Ba2AuP (Fm-3m)

The starting structure is a calculated one from the Alexandria database (agm002178194).

Method
r2SCAN: meta-GGA DFT (VASP), gave the structure
HSE06: hybrid DFT (Quantum ESPRESSO), at the r2SCAN geometry

Computing times, on virtual CPUs of a shared Intel Xeon server
Method | k-points | One run
r2SCAN (VASP) | 7×7×7 | not given
r2SCAN+D3(BJ) (VASP) | 7×7×7 | not given
HSE06 (Quantum ESPRESSO) | 4×4×4 | 4.5 min on 12 CPUs
B1WC (VASP) | 4×4×4 | not given
One run is the wall time to compute the 4-atom cell from scratch, at fixed geometry with those k-points, plus any analysis of its bands, orbitals and charges, which differs between methods.

The formation energy's elemental references include orthorhombic P. A mobility here is the drift mobility that phonons alone allow, with no impurities, defects or alloy disorder; a Hall mobility can be 0.6 to 2 times that. It is from the Boltzmann equation at the r2SCAN geometry, with bands fitted to a separate HSE06 run and spin–orbit coupling added. The phonons and couplings are PBEsol's, as the program for them takes no meta-GGA. The phonons are adjusted to match the speeds of sound and zone-centre vibrations of r2SCAN (VASP), and PBEsol's permittivity is lowered by a rule tuned to measured ones. In tests with r2SCAN the mobility was 0.7 to 1.2 times the highest measured one for the purest crystals (Si, Ge, GaAs and InP). Across 33 crystals this ratio was typically 1.3, as it was with PBEsol, and between 0.8 and 5 in four cases out of five. A change of under about 10% can be numerical.

Structure
The crystal is cubic, Fm-3m (No. 225), with a = 7.877 Å. Its sites are P 4b (0, 0, 1/2); Ba 8c (1/4, 1/4, 1/4); Au 4a (0, 0, 0).

Properties
Band gap (eV): r2SCAN gives 0.90, HSE06 gives 1.00
Formation energy (eV/atom): r2SCAN gives −1.062
Volume per atom (Å³): r2SCAN gives 30.54
Electron mobility at 300 K (mean over directions), in cm²/(V s): r2SCAN gives 381

In r2SCAN the gap is indirect; the valence edge is mainly P p and Au s; the conduction edge is mainly Au p and Ba d. Local-orbital PBEsol+D3 in the program PySCF disagrees on the band gap, giving 0.46 eV. LDA in the program ABINIT disagrees on the band gap, giving 0.52 eV.

Stability
At 0 K, r2SCAN finds no imaginary vibration at the zone centre.